Relaxed structures: CaZnO2

Films of CaZnO2 with (001) faces were cut to different thicknesses. Each has the bulk's composition, and bare surfaces. Indices refer to the conventional cell of the ordered crystal (Pnma). The in-plane lattice was held at the bulk's, and all atoms relaxed.

CaZnO2 (Pnma), relaxed in HSE06 (our DFT code):
{"group": "Pnma", "cell": {"a": 5.604, "b": 3.189, "c": 10.739}, "sites": [["Ca", "4c", 0.1276, 0.25, 0.8586], ["O", "4c", 0.1042, 0.25, 0.2559], ["O", "4c", 0.2488, 0.25, 0.5206], ["Zn", "4c", 0.1345, 0.75, 0.6121]]}

CaZnO2 (Pnma), relaxed in r2SCAN+D3(BJ)-ATM (our DFT code):
{"group": "Pnma", "cell": {"a": 5.551, "b": 3.175, "c": 10.673}, "sites": [["Ca", "4c", 0.1223, 0.25, 0.8581], ["O", "4c", 0.1122, 0.25, 0.2547], ["O", "4c", 0.2449, 0.25, 0.5187], ["Zn", "4c", 0.1244, 0.75, 0.6105]]}

CaZnO2 (Pnma), relaxed in LDA (SIESTA):
{"group": "Pnma", "cell": {"a": 5.442, "b": 3.143, "c": 10.545}, "sites": [["Ca", "4c", 0.1092, 0.25, 0.8566], ["O", "4c", 0.1289, 0.25, 0.2521], ["O", "4c", 0.2385, 0.25, 0.5143], ["Zn", "4c", 0.1062, 0.75, 0.607]]}

The (001) surface of CaZnO2 (Pnma), 5.3 Å film, relaxed in HSE06 (our DFT code):
8
Lattice="5.5934 0 0 0 3.1911 0 0 0 17.9429" pbc="T T F"
O 1.165 2.393 6.807
Zn 2.088 0.798 6.98
O 3.483 0.798 8.312
Ca 5.1 2.393 8.263
O 0.686 0.798 9.631
Ca 2.303 2.393 9.68
Zn 4.885 0.798 10.963
O 3.962 2.393 11.136

The (001) surface of CaZnO2 (Pnma), 5.3 Å film, relaxed in PBEsol (our DFT code):
8
Lattice="5.5468 0 0 0 3.1726 0 0 0 17.9429" pbc="T T F"
O 1.153 2.379 6.776
Zn 2.066 0.793 7.025
Ca 5.063 2.379 8.239
O 3.456 0.793 8.352
O 0.682 0.793 9.591
Ca 2.289 2.379 9.704
Zn 4.84 0.793 10.918
O 3.926 2.379 11.167

The (001) surface of CaZnO2 (Pnma), 5.3 Å film, relaxed in r2SCAN (our DFT code):
8
Lattice="5.5717 0 0 0 3.1859 0 0 0 17.9429" pbc="T T F"
O 1.166 2.389 6.793
Zn 2.081 0.796 6.998
Ca 5.079 2.389 8.249
O 3.464 0.796 8.333
O 0.678 0.796 9.61
Ca 2.294 2.389 9.694
Zn 4.867 0.796 10.945
O 3.952 2.389 11.15

The (001) surface of CaZnO2 (Pnma), 5.3 Å film, relaxed in r2SCAN+D3(BJ)-ATM (our DFT code):
8
Lattice="5.5561 0 0 0 3.1744 0 0 0 17.9429" pbc="T T F"
O 1.158 2.381 6.781
Zn 2.078 0.794 6.998
Ca 5.067 2.381 8.243
O 3.453 0.794 8.336
O 0.675 0.794 9.607
Ca 2.289 2.381 9.7
Zn 4.856 0.794 10.945
O 3.936 2.381 11.162

The (001) surface of CaZnO2 (Pnma), 5.3 Å film, relaxed in LDA (SIESTA):
8
Lattice="5.4421 0 0 0 3.1441 0 0 0 17.9429" pbc="T T F"
O 1.132 2.358 6.753
Zn 2.031 0.786 7.076
Ca 4.966 2.358 8.208
O 3.387 0.786 8.414
O 0.666 0.786 9.529
Ca 2.245 2.358 9.735
Zn 4.752 0.786 10.867
O 3.853 2.358 11.19

The (001) surface of CaZnO2 (Pnma), 10.7 Å film, relaxed in HSE06 (our DFT code):
16
Lattice="5.5934 0 0 0 3.1911 0 0 0 23.277" pbc="T T F"
O 1.245 2.393 6.668
Zn 2.011 0.798 7.224
Ca 5.025 2.393 7.937
O 3.447 0.798 8.593
O 0.616 0.798 9.171
Ca 2.185 2.393 9.949
Zn 4.93 0.798 10.567
O 4.153 2.393 11.37
O 1.44 0.798 11.907
Zn 0.664 2.393 12.71
Ca 3.409 0.798 13.328
O 4.977 2.393 14.106
O 2.146 2.393 14.684
Ca 0.569 0.798 15.34
Zn 3.582 2.393 16.052
O 4.348 0.798 16.609

The (001) surface of CaZnO2 (Pnma), 10.7 Å film, relaxed in PBEsol (our DFT code):
16
Lattice="5.5468 0 0 0 3.1726 0 0 0 23.277" pbc="T T F"
O 1.245 2.379 6.692
Zn 1.987 0.793 7.298
Ca 4.969 2.379 7.952
O 3.419 0.793 8.661
O 0.603 0.793 9.174
Ca 2.149 2.379 9.989
Zn 4.865 0.793 10.567
O 4.1 2.379 11.404
O 1.447 0.793 11.873
Zn 0.681 2.379 12.71
Ca 3.397 0.793 13.288
O 4.944 2.379 14.103
O 2.128 2.379 14.616
Ca 0.578 0.793 15.325
Zn 3.56 2.379 15.979
O 4.302 0.793 16.585

The (001) surface of CaZnO2 (Pnma), 10.7 Å film, relaxed in r2SCAN (our DFT code):
16
Lattice="5.5717 0 0 0 3.1859 0 0 0 23.277" pbc="T T F"
O 1.264 2.389 6.693
Zn 1.997 0.796 7.295
Ca 4.987 2.389 7.931
O 3.431 0.796 8.66
O 0.6 0.796 9.164
Ca 2.149 2.389 9.994
Zn 4.876 0.796 10.548
O 4.13 2.389 11.393
O 1.442 0.796 11.884
Zn 0.696 2.389 12.729
Ca 3.422 0.796 13.283
O 4.971 2.389 14.113
O 2.14 2.389 14.617
Ca 0.585 0.796 15.346
Zn 3.574 2.389 15.982
O 4.308 0.796 16.584

The (001) surface of CaZnO2 (Pnma), 10.7 Å film, relaxed in r2SCAN+D3(BJ)-ATM (our DFT code):
16
Lattice="5.5561 0 0 0 3.1744 0 0 0 23.277" pbc="T T F"
O 1.268 2.381 6.698
Zn 1.999 0.794 7.316
Ca 4.976 2.381 7.934
O 3.429 0.794 8.681
O 0.605 0.794 9.165
Ca 2.143 2.381 10.01
Zn 4.861 0.794 10.545
O 4.119 2.381 11.401
O 1.437 0.794 11.876
Zn 0.695 2.381 12.732
Ca 3.413 0.794 13.267
O 4.951 2.381 14.112
O 2.127 2.381 14.596
Ca 0.58 0.794 15.343
Zn 3.558 2.381 15.961
O 4.288 0.794 16.579

The (001) surface of CaZnO2 (Pnma), 10.7 Å film, relaxed in LDA (SIESTA):
16
Lattice="5.4421 0 0 0 3.1441 0 0 0 23.277" pbc="T T F"
O 1.307 2.358 6.728
Zn 2.018 0.786 7.389
Ca 4.927 2.358 7.961
O 3.43 0.786 8.754
O 0.66 0.786 9.163
Ca 2.153 2.358 10.028
Zn 4.833 0.786 10.575
O 4.066 2.358 11.443
O 1.376 0.786 11.834
Zn 0.609 2.358 12.702
Ca 3.289 0.786 13.249
O 4.782 2.358 14.114
O 2.012 2.358 14.523
Ca 0.515 0.786 15.316
Zn 3.425 2.358 15.888
O 4.135 0.786 16.549

The (001) surface of CaZnO2 (Pnma), 16.0 Å film, relaxed in HSE06 (our DFT code):
24
Lattice="5.5934 0 0 0 3.1911 0 0 0 28.611" pbc="T T F"
O 1.178 2.393 6.534
Zn 2.001 0.798 6.991
Ca 5.022 2.393 7.882
O 3.409 0.798 8.364
O 0.617 0.798 9.117
Ca 2.243 2.393 9.725
Zn 5.141 0.798 10.676
O 4.115 2.393 11.315
O 1.298 0.798 11.88
Zn 0.781 2.393 12.883
Ca 3.444 0.798 13.084
O 4.961 2.393 14.219
O 2.164 2.393 14.392
Ca 0.647 0.798 15.527
Zn 3.578 2.393 15.728
O 4.094 0.798 16.731
O 1.319 2.393 17.296
Zn 2.345 0.798 17.935
Ca 5.04 2.393 18.886
O 3.414 0.798 19.494
O 0.612 0.798 20.247
Ca 2.225 2.393 20.729
Zn 4.798 0.798 21.62
O 3.975 2.393 22.077

The (001) surface of CaZnO2 (Pnma), 16.0 Å film, relaxed in PBEsol (our DFT code):
24
Lattice="5.5468 0 0 0 3.1726 0 0 0 28.611" pbc="T T F"
O 1.18 2.379 6.607
Zn 1.972 0.793 7.143
Ca 4.963 2.379 7.932
O 3.386 0.793 8.505
O 0.609 0.793 9.146
Ca 2.204 2.379 9.838
Zn 5.057 0.793 10.676
O 4.086 2.379 11.375
O 1.332 0.793 11.86
Zn 0.771 2.379 12.862
Ca 3.435 0.793 13.119
O 4.93 2.379 14.22
O 2.156 2.379 14.391
Ca 0.662 0.793 15.492
Zn 3.545 2.379 15.749
O 4.105 0.793 16.751
O 1.313 2.379 17.236
Zn 2.283 0.793 17.935
Ca 4.977 2.379 18.773
O 3.383 0.793 19.465
O 0.613 0.793 20.106
Ca 2.189 2.379 20.679
Zn 4.745 0.793 21.468
O 3.953 2.379 22.004

The (001) surface of CaZnO2 (Pnma), 16.0 Å film, relaxed in r2SCAN (our DFT code):
24
Lattice="5.5717 0 0 0 3.1859 0 0 0 28.611" pbc="T T F"
O 1.197 2.389 6.59
Zn 1.986 0.796 7.109
Ca 4.982 2.389 7.901
O 3.396 0.796 8.477
O 0.608 0.796 9.128
Ca 2.21 2.389 9.819
Zn 5.085 0.796 10.662
O 4.114 2.389 11.357
O 1.319 0.796 11.863
Zn 0.777 2.389 12.868
Ca 3.449 0.796 13.105
O 4.953 2.389 14.225
O 2.167 2.389 14.386
Ca 0.663 0.796 15.506
Zn 3.563 2.389 15.743
O 4.105 0.796 16.748
O 1.328 2.389 17.254
Zn 2.299 0.796 17.949
Ca 4.996 2.389 18.792
O 3.393 0.796 19.483
O 0.61 0.796 20.134
Ca 2.196 2.389 20.71
Zn 4.772 0.796 21.502
O 3.982 2.389 22.021

The (001) surface of CaZnO2 (Pnma), 16.0 Å film, relaxed in r2SCAN+D3(BJ)-ATM (our DFT code):
24
Lattice="5.5561 0 0 0 3.1744 0 0 0 28.611" pbc="T T F"
O 1.209 2.381 6.619
Zn 1.987 0.794 7.168
Ca 4.967 2.381 7.916
O 3.396 0.794 8.538
O 0.609 0.794 9.139
Ca 2.196 2.381 9.869
Zn 5.05 0.794 10.655
O 4.106 2.381 11.38
O 1.323 0.794 11.859
Zn 0.765 2.381 12.863
Ca 3.438 0.794 13.115
O 4.935 2.381 14.227
O 2.157 2.381 14.384
Ca 0.66 0.794 15.496
Zn 3.543 2.381 15.748
O 4.101 0.794 16.753
O 1.328 2.381 17.231
Zn 2.272 0.794 17.956
Ca 4.974 2.381 18.742
O 3.387 0.794 19.472
O 0.618 0.794 20.073
Ca 2.189 2.381 20.695
Zn 4.765 0.794 21.443
O 3.987 2.381 21.992

The (001) surface of CaZnO2 (Pnma), 16.0 Å film, relaxed in LDA (SIESTA):
24
Lattice="5.4421 0 0 0 3.1441 0 0 0 28.611" pbc="T T F"
O 1.287 2.358 6.741
Zn 2.004 0.786 7.395
Ca 4.909 2.358 7.98
O 3.412 0.786 8.766
O 0.648 0.786 9.172
Ca 2.145 2.358 10.027
Zn 4.876 0.786 10.629
O 4.046 2.358 11.475
O 1.288 0.786 11.845
Zn 0.623 2.358 12.817
Ca 3.301 0.786 13.17
O 4.745 2.358 14.247
O 2.024 2.358 14.364
Ca 0.58 0.786 15.441
Zn 3.344 2.358 15.794
O 4.009 0.786 16.766
O 1.325 2.358 17.136
Zn 2.155 0.786 17.982
Ca 4.866 2.358 18.584
O 3.369 0.786 19.439
O 0.691 0.786 19.846
Ca 2.188 2.358 20.631
Zn 4.725 0.786 21.216
O 4.008 2.358 21.87
